Trigonal PtSiCSn from first principles

This crystal was built from GeSiCSn (R3m; itself made from SiGe by substitution) by replacing Ge by Pt.

We optimised the atoms and lattice with plane-wave rev-vdW-DF2 in VASP, keeping the symmetry.

Computing times, on virtual CPUs of a shared server
Method | k-points | One run
rev-vdW-DF2 (VASP) | 12×12×12 | 2.1 min on 8 CPUs
One run is the wall time to compute the 8-atom cell from scratch, at fixed geometry with those k-points, plus any analysis of its bands, orbitals and charges, which differs between methods.

The density of states is a broadened average over interpolated bands, and can be 20% or more from the value at the Fermi level itself. The formation energy's elemental references include diamond-cubic C.

The crystal is trigonal (R3m). Its primitive cell in fractional coordinates:
a, b, c = 3.296, 3.296, 14.073 Å; α, β, γ = 90°, 96.72°, 120°
C 0.1038 0.5519 0.6558
C 0.1379 0.069 0.2069
Si 0.0179 0.509 0.5269
Si 0.4992 0.7496 0.2489
Pt 0.6092 0.3046 0.9138
Pt 0.6175 0.8087 0.4262
Sn 0.0311 0.0156 0.0467
Sn 0.4833 0.2416 0.7249

Property | rev-vdW-DF2
Formation energy (eV/atom) | 0.156
Volume per atom (Å³) | 16.40
Density of states at E_F (states/eV per atom) | 0.31

It has no band gap in rev-vdW-DF2.

In rev-vdW-DF2 it is unstable against its elements.